Relaxed structures: SrFe2Se4

Biaxial strain was applied to SrFe2Se4 in the (001) plane. Positive strain is tensile. The atoms and the rest of the lattice relaxed, so that the only stress is the imposed one.

SrFe2Se4 (I4/m), +0.8% biaxial strain in the (001) plane, spin-polarized, relaxed in PBEsol (VASP):
{"group": "I4/m", "cell": {"a": 7.623, "c": 5.17}, "sites": [["Fe", "4d", 0, 0.5, 0.25], ["Se", "8h", 0.1248, 0.7048, 0.5], ["Sr", "2a", 0, 0, 0]]}

SrFe2Se4 (I4/m), +0.8% biaxial strain in the (001) plane, spin-polarized, relaxed in r2SCAN (VASP) (doubtful):
{"group": "I4/m", "cell": {"a": 8.045, "c": 5.412}, "sites": [["Fe", "4d", 0, 0.5, 0.25], ["Se", "8h", 0.1451, 0.6898, 0.5], ["Sr", "2a", 0, 0, 0]]}

SrFe2Se4 (I4/m), +1.6% biaxial strain in the (001) plane, spin-polarized, relaxed in PBEsol (VASP):
{"group": "I4/m", "cell": {"a": 7.683, "c": 5.156}, "sites": [["Fe", "4d", 0, 0.5, 0.25], ["Se", "8h", 0.1246, 0.7035, 0.5], ["Sr", "2a", 0, 0, 0]]}

SrFe2Se4 (I4/m), +1.6% biaxial strain in the (001) plane, spin-polarized, relaxed in r2SCAN (VASP) (doubtful):
{"group": "I4/m", "cell": {"a": 8.109, "c": 5.395}, "sites": [["Fe", "4d", 0, 0.5, 0.25], ["Se", "8h", 0.1462, 0.6875, 0.5], ["Sr", "2a", 0, 0, 0]]}

SrFe2Se4 (I4/m), +2.4% biaxial strain in the (001) plane, spin-polarized, relaxed in PBEsol (VASP):
{"group": "I4/m", "cell": {"a": 7.744, "c": 5.14}, "sites": [["Fe", "4d", 0, 0.5, 0.25], ["Se", "8h", 0.1247, 0.7019, 0.5], ["Sr", "2a", 0, 0, 0]]}

SrFe2Se4 (I4/m), +2.4% biaxial strain in the (001) plane, spin-polarized, relaxed in r2SCAN (VASP) (doubtful):
{"group": "I4/m", "cell": {"a": 8.173, "c": 5.384}, "sites": [["Fe", "4d", 0, 0.5, 0.25], ["Se", "8h", 0.1472, 0.6849, 0.5], ["Sr", "2a", 0, 0, 0]]}

SrFe2Se4 (I4/m), +2.4% biaxial strain in the (001) plane, other dimensions held, spin-polarized, relaxed in PBEsol (VASP):
{"group": "I4/m", "cell": {"a": 7.744, "c": 5.185}, "sites": [["Fe", "4d", 0, 0.5, 0.25], ["Se", "8h", 0.1248, 0.7012, 0.5], ["Sr", "2a", 0, 0, 0]]}

SrFe2Se4 (I4/m), +2.4% biaxial strain in the (001) plane, other dimensions held, spin-polarized, relaxed in r2SCAN (VASP) (doubtful):
{"group": "I4/m", "cell": {"a": 8.173, "c": 5.44}, "sites": [["Fe", "4d", 0, 0.5, 0.25], ["Se", "8h", 0.1472, 0.6834, 0.5], ["Sr", "2a", 0, 0, 0]]}
